Relaxed structures: Hf3Ti5Zn2

In Hf3Ti5Zn2, every Ti atom was replaced by V, Mn or Zr. Each began in the structure of Hf3Ti5Zn2, and the atoms and the lattice relaxed within its symmetry.

Hf3Ti5Zn2 (Amm2), relaxed in PBEsol (VASP):
{"group": "Amm2", "cell": {"a": 4.141, "b": 4.159, "c": 20.284}, "sites": [["Hf", "2a", 0, 0, 0.5953], ["Hf", "2b", 0.5, 0, 0.2987], ["Hf", "2b", 0.5, 0, 0.9069], ["Ti", "2a", 0, 0, 0.1974], ["Ti", "2a", 0, 0, 0.4043], ["Ti", "2a", 0, 0, 0.8007], ["Ti", "2b", 0.5, 0, 0.0979], ["Ti", "2b", 0.5, 0, 0.697], ["Zn", "2a", 0, 0, 0.001], ["Zn", "2b", 0.5, 0, 0.5008]]}

Hf3Zr5Zn2 (Amm2), relaxed in r2SCAN (VASP):
{"group": "Amm2", "cell": {"a": 4.583, "b": 4.585, "c": 20.103}, "sites": [["Hf", "2a", 0, 0, 0.5879], ["Hf", "2b", 0.5, 0, 0.3067], ["Hf", "2b", 0.5, 0, 0.9113], ["Zn", "2a", 0, 0, 0.9997], ["Zn", "2b", 0.5, 0, 0.5], ["Zr", "2a", 0, 0, 0.1947], ["Zr", "2a", 0, 0, 0.4127], ["Zr", "2a", 0, 0, 0.8055], ["Zr", "2b", 0.5, 0, 0.0863], ["Zr", "2b", 0.5, 0, 0.6952]]}

Hf3Zr5Zn2 (Amm2), held on the lattice of Hf3Ti5Zn2, relaxed in PBEsol (VASP):
{"group": "Amm2", "cell": {"a": 4.142, "b": 4.16, "c": 20.279}, "sites": [["Hf", "2a", 0, 0, 0.5896], ["Hf", "2b", 0.5, 0, 0.3037], ["Hf", "2b", 0.5, 0, 0.9097], ["Zn", "2a", 0, 0, 0.9998], ["Zn", "2b", 0.5, 0, 0.4998], ["Zr", "2a", 0, 0, 0.1976], ["Zr", "2a", 0, 0, 0.4102], ["Zr", "2a", 0, 0, 0.8037], ["Zr", "2b", 0.5, 0, 0.0893], ["Zr", "2b", 0.5, 0, 0.6967]]}
